Relaxed structures: GeSiCSn

The amount of B in strained GeSiCSn was varied, by putting it in place of one C atom in cells of 36 and 16 atoms. In each cell the atoms and the lattice normal to the strained plane relaxed.

GeSiCSn (P3m1), under -3% of biaxial strain in the (0001) plane (on the ordered crystal's own axes), relaxed in PBEsol (GPAW):
{"group": "P3m1", "cell": {"a": 3.594, "c": 6.252}, "sites": [["C", "1a", 0, 0, 0.3498], ["Ge", "1c", "2/3", "1/3", 0.886], ["Si", "1a", 0, 0, 0.0464], ["Sn", "1c", "2/3", "1/3", 0.4678]]}

B substituting for C in GeSiCSn (P3m1), under -3% of biaxial strain in the (0001) plane (on the ordered crystal's own axes), 11.1% B, relaxed in PBEsol (GPAW):
{"group": "R3m", "cell": {"a": 10.781, "c": 18.854}, "sites": [["B", "3a", 0, 0, 0.2275], ["C", "3a", 0, 0, 0.5608], ["C", "3a", 0, 0, 0.8948], ["C", "18c", 0.0009, 0.3323, 0.5614], ["Ge", "9b", 0.1092, 0.5546, 0.7382], ["Ge", "9b", 0.1093, 0.5546, 0.0727], ["Ge", "9b", 0.1105, 0.5553, 0.4068], ["Si", "3a", 0, 0, 0.1228], ["Si", "3a", 0, 0, 0.4597], ["Si", "3a", 0, 0, 0.7942], ["Si", "18c", 0.0008, 0.3338, 0.1278], ["Sn", "9b", 0.1093, 0.5546, 0.5998], ["Sn", "9b", 0.1106, 0.5553, 0.9337], ["Sn", "9b", 0.111, 0.5555, 0.2671]]}

B substituting for C in GeSiCSn (P3m1), under -3% of biaxial strain in the (0001) plane (on the ordered crystal's own axes), 25% B, relaxed in PBEsol (GPAW):
{"group": "P3m1", "cell": {"a": 7.187, "c": 6.333}, "sites": [["B", "1a", 0, 0, 0.3483], ["C", "3d", 0.5003, 0.0006, 0.3519], ["Ge", "1b", "1/3", "2/3", 0.8869], ["Ge", "3d", 0.3395, 0.1697, 0.8798], ["Si", "1a", 0, 0, 0.0376], ["Si", "3d", 0.5003, 0.0005, 0.055], ["Sn", "1b", "1/3", "2/3", 0.4677], ["Sn", "3d", 0.3334, 0.1667, 0.4664]]}
